Hexagonal Mo2Cr2CN3 from first principles

Mo2Cr2CN3 was built from Mo2Cr2CN3 (P3m1; itself made from MoN by substitution) by rearranging the C and N atoms into a pattern of space group P-6m2.

Method
The geometry is from PBEsol (VASP, 520 eV cutoff) under symmetry constraints. Values from the machine-learned potential MACE-MPA-0 follow a separate relaxation.

Computing times, on virtual CPUs of a shared server
Method | k-points | One run
PBEsol (VASP) | 13×13×2 | 3.3 min on 8 CPUs
r2SCAN (VASP) | 13×13×2 | 8.5 min on 4 CPUs
MACE-MPA-0 | n/a | under 1 s on 1 CPU
One run is the wall time to compute the 16-atom cell from scratch, at fixed geometry with those k-points, plus any analysis of its bands, orbitals and charges, which differs between methods.

The density of states is a broadened average over interpolated bands, and can be 20% or more from the value at the Fermi level itself. The properties listed below are for a state with no moment on Cr. The formation energy's elemental references include diamond-cubic C. The k-mesh alone can make changes of about 3% in the density of states, so its trend here is hardly resolved.

Structure
data_Mo2Cr2CN3
_symmetry_space_group_name_H-M 'P-6m2'
_symmetry_Int_Tables_number 187
_cell_length_a 2.794
_cell_length_b 2.794
_cell_length_c 21.317
_cell_angle_alpha 90
_cell_angle_beta 90
_cell_angle_gamma 120
loop_
_atom_site_label
_atom_site_fract_x
_atom_site_fract_y
_atom_site_fract_z
C1 0.6667 0.3333 0.1844
N1 0.6667 0.3333 0.3165
N2 0.3333 0.6667 0.0642
N3 0.3333 0.6667 0.4352
Cr1 0 0 0.1254
Cr2 0 0 0.3755
Mo1 0 0 0
Mo2 0 0 0.5
Mo3 0 0 0.2504

Properties
Property | PBEsol | MACE-MPA-0
Formation energy (eV/atom) | −0.548 | −0.335
Volume per atom (Å³) | 9.00 | 9.31
Bulk modulus (GPa) | n/a | 388
Density of states within 0.4 eV of E_F (states/eV per atom) | 0.52 | n/a

It has no band gap in PBEsol, and the states at the Fermi level are mainly Cr d and Mo d.

Stability
At 0 K, MACE-MPA-0 finds no imaginary vibration in a supercell of 64 atoms.